Relaxed structures: ThTiB4

The amount of C in ThTiB4 was varied, by putting it in place of one B atom (site 2 of 3) in cells of 48, 24 and 12 atoms. In each cell the atoms and the lattice relaxed.

ThTiB4 (Cmmm), relaxed in LDA (VASP):
{"group": "Cmmm", "cell": {"a": 7.501, "b": 9.612, "c": 3.661}, "sites": [["B", "4h", 0.1282, 0.5, 0.5], ["B", "4j", 0, 0.0898, 0.5], ["B", "8q", 0.2219, 0.1558, 0.5], ["Th", "4i", 0, 0.3023, 0], ["Ti", "4g", 0.1694, 0, 0]]}

ThTiB4 (Cmmm), relaxed in TPSS (VASP):
{"group": "Cmmm", "cell": {"a": 7.586, "b": 9.715, "c": 3.69}, "sites": [["B", "4h", 0.128, 0.5, 0.5], ["B", "4j", 0, 0.0899, 0.5], ["B", "8q", 0.2216, 0.1561, 0.5], ["Th", "4i", 0, 0.3023, 0], ["Ti", "4g", 0.1699, 0, 0]]}

C substituting for B (site 2 of 3) in ThTiB4 (Cmmm), 3.12% C, relaxed in r2SCAN (our DFT code):
{"group": "Imm2", "cell": {"a": 9.694, "b": 14.871, "c": 7.561}, "sites": [["B", "2a", 0, 0, 0.3722], ["B", "2a", 0, 0, 0.6282], ["B", "2b", 0, 0.5, 0.628], ["B", "4c", 0.0893, 0.5, 0.9992], ["B", "4c", 0.09, 0, 0.0008], ["B", "4c", 0.1521, 0.5, 0.2227], ["B", "4c", 0.156, 0, 0.2218], ["B", "4c", 0.1569, 0.5, 0.7779], ["B", "4c", 0.1573, 0, 0.7809], ["B", "4d", 0, 0.2494, 0.372], ["B", "4d", 0, 0.2497, 0.6281], ["B", "8e", 0.0899, 0.25, 0.0001], ["B", "8e", 0.1561, 0.25, 0.7785], ["B", "8e", 0.1563, 0.2497, 0.2214], ["C", "2b", 0, 0.5, 0.3639], ["Th", "8e", 0.1973, 0.3749, 0.4994], ["Th", "8e", 0.1976, 0.1252, 0.5003], ["Ti", "4d", 0, 0.1249, 0.8305], ["Ti", "4d", 0, 0.1251, 0.17], ["Ti", "4d", 0, 0.3749, 0.8292], ["Ti", "4d", 0, 0.3751, 0.1713]]}

C substituting for B (site 2 of 3) in ThTiB4 (Cmmm), 3.12% C, relaxed in PBEsol (our DFT code):
{"group": "Imm2", "cell": {"a": 9.635, "b": 14.713, "c": 7.509}, "sites": [["B", "2a", 0, 0, 0.3726], ["B", "2a", 0, 0, 0.6277], ["B", "2b", 0, 0.5, 0.624], ["B", "4c", 0.0895, 0.5, 0.9995], ["B", "4c", 0.0901, 0, 0.0007], ["B", "4c", 0.1519, 0.5, 0.2243], ["B", "4c", 0.156, 0, 0.2225], ["B", "4c", 0.1567, 0.5, 0.7768], ["B", "4c", 0.1574, 0, 0.78], ["B", "4d", 0, 0.2493, 0.3724], ["B", "4d", 0, 0.2497, 0.6277], ["B", "8e", 0.09, 0.25, 0.0001], ["B", "8e", 0.156, 0.25, 0.7778], ["B", "8e", 0.1563, 0.2496, 0.2221], ["C", "2b", 0, 0.5, 0.3665], ["Th", "8e", 0.1974, 0.3748, 0.4993], ["Th", "8e", 0.1979, 0.1252, 0.5003], ["Ti", "4d", 0, 0.1248, 0.8302], ["Ti", "4d", 0, 0.1251, 0.1701], ["Ti", "4d", 0, 0.3751, 0.1719], ["Ti", "4d", 0, 0.3752, 0.829]]}

C substituting for B (site 2 of 3) in ThTiB4 (Cmmm), 6.25% C, relaxed in r2SCAN (our DFT code):
{"group": "Imm2", "cell": {"a": 7.453, "b": 9.667, "c": 7.514}, "sites": [["B", "2a", 0, 0, 0.6249], ["B", "2b", 0, 0.5, 0.123], ["B", "2b", 0, 0.5, 0.3769], ["B", "4d", 0, 0.0895, 0.2507], ["B", "4d", 0, 0.1532, 0.0273], ["B", "4d", 0, 0.1571, 0.4723], ["B", "4d", 0, 0.3429, 0.9697], ["B", "4d", 0, 0.3442, 0.5276], ["B", "4d", 0, 0.4103, 0.7491], ["C", "2a", 0, 0, 0.8829], ["Th", "8e", 0.2495, 0.198, 0.7503], ["Ti", "4c", 0.2484, 0, 0.0781], ["Ti", "4c", 0.2499, 0, 0.4208]]}

C substituting for B (site 2 of 3) in ThTiB4 (Cmmm), 6.25% C, relaxed in PBEsol (our DFT code):
{"group": "Imm2", "cell": {"a": 7.374, "b": 9.606, "c": 7.462}, "sites": [["B", "2a", 0, 0, 0.6277], ["B", "2b", 0, 0.5, 0.1231], ["B", "2b", 0, 0.5, 0.3767], ["B", "4d", 0, 0.0897, 0.2505], ["B", "4d", 0, 0.1529, 0.0257], ["B", "4d", 0, 0.1568, 0.4734], ["B", "4d", 0, 0.343, 0.9705], ["B", "4d", 0, 0.3443, 0.527], ["B", "4d", 0, 0.4102, 0.7491], ["C", "2a", 0, 0, 0.8813], ["Th", "8e", 0.2497, 0.198, 0.7504], ["Ti", "4c", 0.2483, 0, 0.0777], ["Ti", "4c", 0.2496, 0, 0.421]]}

C substituting for B (site 2 of 3) in ThTiB4 (Cmmm), 12.5% C, relaxed in r2SCAN (our DFT code):
12
Lattice="0 0 -3.7472 -3.7073 -4.8066 0 -3.7073 4.8066 0" pbc="T T T"
B -3.705 -3.949 -1.874
B -5.751 -1.466 -1.874
B -1.639 -1.519 -1.874
C -4.666 0 -1.874
B -2.813 0 -1.874
B -5.751 1.466 -1.874
B -1.639 1.519 -1.874
B -3.705 3.949 -1.874
Th -3.709 -1.916 0
Ti -6.123 0 0
Ti -1.277 0 0
Th -3.709 1.916 0

C substituting for B (site 2 of 3) in ThTiB4 (Cmmm), 12.5% C, relaxed in PBEsol (our DFT code):
12
Lattice="0 0 -3.7063 -3.6838 -4.7742 0 -3.6838 4.7742 0" pbc="T T T"
B -3.681 -3.921 -1.853
B -5.705 -1.453 -1.853
B -1.636 -1.506 -1.853
C -4.634 0 -1.853
B -2.802 0 -1.853
B -5.705 1.453 -1.853
B -1.636 1.506 -1.853
B -3.681 3.921 -1.853
Th -3.687 -1.9 0
Ti -6.08 0 0
Ti -1.269 0 0
Th -3.687 1.9 0

C substituting for B (site 2 of 3) in ThTiB4 (Cmmm), 12.5% C, relaxed in LDA (VASP):
12
Lattice="0 0 -3.6998 -3.6598 -4.7427 0 -3.6598 4.7427 0" pbc="T T T"
B -3.657 -3.896 -1.85
B -1.625 -1.494 -1.85
B -5.668 -1.439 -1.85
C -4.607 0 -1.85
B -2.781 0 -1.85
B -5.668 1.439 -1.85
B -1.625 1.494 -1.85
B -3.657 3.896 -1.85
Th -3.664 -1.886 0
Ti -6.043 0 0
Ti -1.258 0 0
Th -3.664 1.886 0

C substituting for B (site 2 of 3) in ThTiB4 (Cmmm), 12.5% C, relaxed in TPSS (VASP):
12
Lattice="0 0 -3.7241 -3.7098 -4.7992 0 -3.7098 4.7992 0" pbc="T T T"
B -3.707 -3.942 -1.862
B -5.757 -1.47 -1.862
B -1.644 -1.514 -1.862
C -4.67 0 -1.862
B -2.804 0 -1.862
B -5.757 1.47 -1.862
B -1.644 1.514 -1.862
B -3.707 3.942 -1.862
Th -3.713 -1.908 0
Ti -6.125 0 0
Ti -1.277 0 0
Th -3.713 1.908 0
